Crystal record: NiPt3Cu8 (P-3m1)

NiPt3Cu8 was derived from NiCu2 (P-3m1) by replacing 75% of the Ni by Co in an ordered pattern, then replacing Co by Pt.

How was it computed?
The geometry is from r2SCAN (our DFT code, 500 eV cutoff) under symmetry constraints. Single-point runs followed with PBEsol+SOC (VASP). Values from the hybrid HSE06 (our DFT code) and PBEsol (our DFT code) follow a separate relaxation.

Computing times, on virtual CPUs of a shared AMD EPYC server
Method | k-points | One run
r2SCAN (our DFT code) | 7×7×5 | 55 s on 1 CPU
PBEsol (our DFT code) | 7×7×5 | 45 s on 1 CPU
PBEsol+SOC (VASP) | 7×7×5 | not given
r2SCAN (our DFT code, second run) | 7×7×5 | 35 s on 1 CPU
HSEsol (our DFT code) | 7×7×5 | 48 s on 8 CPUs
HSE06 (our DFT code) | 7×7×5 | 57 s on 8 CPUs
One run is the wall time to compute the 12-atom cell from scratch, at fixed geometry with those k-points, plus any analysis of its bands, orbitals and charges, which differs between methods.

The properties listed below are for a state with no moment on Ni. HSE06 tends to make a metal's bands too wide and its moments too large, so a GGA is often nearer to measurement. The density of states is a broadened average over interpolated bands, and can be 20% or more from the value at the Fermi level itself.

Where are the atoms?
data_NiPt3Cu8
_symmetry_space_group_name_H-M 'P-3m1'
_symmetry_Int_Tables_number 164
_cell_length_a 5.258
_cell_length_b 5.258
_cell_length_c 6.28
_cell_angle_alpha 90
_cell_angle_beta 90
_cell_angle_gamma 120
loop_
_atom_site_label
_atom_site_fract_x
_atom_site_fract_y
_atom_site_fract_z
Pt1 0 0.5 0
Ni1 0 0 0
Cu1 0.6667 0.3333 0.3458
Cu2 0.1636 0.3273 0.3405

What does the calculation predict?
Formation energy (eV/atom): r2SCAN gives −0.092, HSE06 gives −0.113, PBEsol gives −0.080
Volume per atom (Å³): r2SCAN gives 12.53, HSE06 gives 12.79, PBEsol gives 12.36
Bulk modulus (GPa): PBEsol gives 204
Density of states within 0.4 eV of E_F (states/eV per atom): r2SCAN gives 0.41, HSE06 gives 0.30, PBEsol gives 0.44, PBEsol+SOC gives 0.46
Shear modulus (GPa): PBEsol gives 78
Debye temperature from elasticity (K): PBEsol gives 354
Highest phonon at Γ (cm⁻¹): r2SCAN gives 251, HSE06 gives 241, PBEsol gives 256

It has no band gap in r2SCAN. It has none in HSEsol or HSE06 either. The force field EAM disagrees on the shear modulus, giving 49 GPa.

What is known of its stability?
At 0 K, r2SCAN finds no imaginary vibration at the zone centre.